Relaxed structures: AsFCl2

Hydrostatic pressure was applied to AsFCl2. The atoms and the lattice relaxed at each pressure.

AsFCl2 (Cm), relaxed in rVV10 (our DFT code):
{"group": "Cm", "cell": {"a": 6.028, "b": 10.602, "c": 4.195, "beta": 132.26}, "sites": [["As", "2a", 0.4355, 0.5, 0.0136], ["Cl", "4b", 0.4359, 0.3388, 0.6647], ["F", "2a", 0.3388, 0, 0.4604]]}

AsFCl2 (Cm), relaxed in LDA (VASP) (doubtful: it relaxed to a cell whose proportions differ from the given one's by over 8%):
{"group": "Cm", "cell": {"a": 5.531, "b": 10.676, "c": 3.883, "beta": 129.14}, "sites": [["As", "2a", 0.4226, 0.5, 0.0212], ["Cl", "4b", 0.443, 0.3418, 0.6644], ["F", "2a", 0.3375, 0, 0.4533]]}

AsFCl2 (Cm), relaxed in HSE06+D3(BJ) (our DFT code) (doubtful: it relaxed to a cell whose proportions differ from the given one's by over 8%):
{"group": "Cm", "cell": {"a": 6.144, "b": 10.39, "c": 4.454, "beta": 132.41}, "sites": [["As", "2a", 0.4381, 0.5, 0.0036], ["Cl", "4b", 0.4442, 0.3411, 0.6897], ["F", "2a", 0.3195, 0, 0.4203]]}

AsFCl2 (Cm), at 1.5 GPa, relaxed in rVV10 (our DFT code):
{"group": "Cm", "cell": {"a": 5.874, "b": 10.213, "c": 4.044, "beta": 131.98}, "sites": [["As", "2a", 0.4312, 0.5, 0.0186], ["Cl", "4b", 0.4348, 0.3334, 0.6547], ["F", "2a", 0.3452, 0, 0.4753]]}

AsFCl2 (Cm), at 1.5 GPa, relaxed in LDA (VASP):
{"group": "Cm", "cell": {"a": 5.5, "b": 10.215, "c": 3.774, "beta": 129.62}, "sites": [["As", "2a", 0.42, 0.5, 0.027], ["Cl", "4b", 0.4417, 0.3353, 0.6529], ["F", "2a", 0.3426, 0, 0.4705]]}

AsFCl2 (Cm), at 1.5 GPa, relaxed in r2SCAN+D3(BJ) (VASP) (doubtful: it relaxed to a cell whose proportions differ from the given one's by over 8%):
{"group": "Cm", "cell": {"a": 5.903, "b": 9.809, "c": 4.227, "beta": 131.8}, "sites": [["As", "2a", 0.4306, 0.5, 0.0075], ["Cl", "4b", 0.4432, 0.3323, 0.6773], ["F", "2a", 0.3291, 0, 0.4413]]}

AsFCl2 (Cm), at 1.5 GPa, relaxed in HSE06+D3(BJ) (our DFT code):
{"group": "Cm", "cell": {"a": 5.901, "b": 9.922, "c": 4.212, "beta": 131.75}, "sites": [["As", "2a", 0.4326, 0.5, 0.0092], ["Cl", "4b", 0.4433, 0.3345, 0.6779], ["F", "2a", 0.3269, 0, 0.4385]]}

AsFCl2 (Cm), at 3 GPa, relaxed in rVV10 (our DFT code):
{"group": "Cm", "cell": {"a": 5.769, "b": 10.003, "c": 3.945, "beta": 131.69}, "sites": [["As", "2a", 0.4277, 0.5, 0.0223], ["Cl", "4b", 0.4348, 0.3304, 0.6484], ["F", "2a", 0.3489, 0, 0.4843]]}

AsFCl2 (Cm), at 3 GPa, relaxed in LDA (VASP):
{"group": "Cm", "cell": {"a": 5.457, "b": 9.967, "c": 3.699, "beta": 129.69}, "sites": [["As", "2a", 0.4172, 0.5, 0.0324], ["Cl", "4b", 0.4418, 0.3317, 0.6455], ["F", "2a", 0.3453, 0, 0.4801]]}

AsFCl2 (Cm), at 3 GPa, relaxed in r2SCAN+D3(BJ) (VASP):
{"group": "Cm", "cell": {"a": 5.772, "b": 9.629, "c": 4.092, "beta": 131.37}, "sites": [["As", "2a", 0.003, 0, 0.9893], ["Cl", "4b", 0.4862, 0.3296, 0.3293], ["F", "2a", 0.0972, 0.5, 0.5488]]}

AsFCl2 (Cm), at 3 GPa, relaxed in HSE06+D3(BJ) (our DFT code):
{"group": "Cm", "cell": {"a": 5.753, "b": 9.71, "c": 4.07, "beta": 131.19}, "sites": [["As", "2a", 0.0015, 0, 0.9874], ["Cl", "4b", 0.4858, 0.3314, 0.3286], ["F", "2a", 0.0996, 0.5, 0.5521]]}

AsFCl2 (Cm), at 4.5 GPa, relaxed in rVV10 (our DFT code):
{"group": "Cm", "cell": {"a": 5.69, "b": 9.854, "c": 3.871, "beta": 131.44}, "sites": [["As", "2a", 0.4247, 0.5, 0.0256], ["Cl", "4b", 0.4351, 0.3283, 0.6436], ["F", "2a", 0.3513, 0, 0.4906]]}

AsFCl2 (Cm), at 4.5 GPa, relaxed in LDA (VASP):
{"group": "Cm", "cell": {"a": 5.421, "b": 9.788, "c": 3.642, "beta": 129.7}, "sites": [["As", "2a", 0.0152, 0, 0.9628], ["Cl", "4b", 0.4872, 0.3291, 0.3603], ["F", "2a", 0.0831, 0.5, 0.5133]]}

AsFCl2 (Cm), at 4.5 GPa, relaxed in r2SCAN+D3(BJ) (VASP):
{"group": "Cm", "cell": {"a": 5.674, "b": 9.508, "c": 3.991, "beta": 130.99}, "sites": [["As", "2a", 0.4234, 0.5, 0.0135], ["Cl", "4b", 0.444, 0.3279, 0.6659], ["F", "2a", 0.3347, 0, 0.4582]]}

AsFCl2 (Cm), at 4.5 GPa, relaxed in HSE06+D3(BJ) (our DFT code):
{"group": "Cm", "cell": {"a": 5.649, "b": 9.559, "c": 3.97, "beta": 130.77}, "sites": [["As", "2a", 0.0051, 0, 0.9848], ["Cl", "4b", 0.4849, 0.3292, 0.3329], ["F", "2a", 0.0977, 0.5, 0.5459]]}

AsFCl2 (Cm), at 6 GPa, relaxed in rVV10 (our DFT code):
{"group": "Cm", "cell": {"a": 5.625, "b": 9.736, "c": 3.81, "beta": 131.22}, "sites": [["As", "2a", 0.4219, 0.5, 0.0287], ["Cl", "4b", 0.4356, 0.3267, 0.6397], ["F", "2a", 0.353, 0, 0.4954]]}

AsFCl2 (Cm), at 6 GPa, relaxed in LDA (VASP):
{"group": "Cm", "cell": {"a": 5.393, "b": 9.644, "c": 3.593, "beta": 129.68}, "sites": [["As", "2a", 0.4118, 0.5, 0.042], ["Cl", "4b", 0.4437, 0.3271, 0.6346], ["F", "2a", 0.3468, 0, 0.4921]]}

AsFCl2 (Cm), at 6 GPa, relaxed in r2SCAN+D3(BJ) (VASP):
{"group": "Cm", "cell": {"a": 5.595, "b": 9.416, "c": 3.908, "beta": 130.65}, "sites": [["As", "2a", 0.0093, 0, 0.984], ["Cl", "4b", 0.4848, 0.3265, 0.3379], ["F", "2a", 0.0936, 0.5, 0.5367]]}

AsFCl2 (Cm), at 6 GPa, relaxed in HSE06+D3(BJ) (our DFT code):
{"group": "Cm", "cell": {"a": 5.569, "b": 9.44, "c": 3.892, "beta": 130.43}, "sites": [["As", "2a", 0.0082, 0, 0.9826], ["Cl", "4b", 0.484, 0.3275, 0.3363], ["F", "2a", 0.0964, 0.5, 0.5414]]}
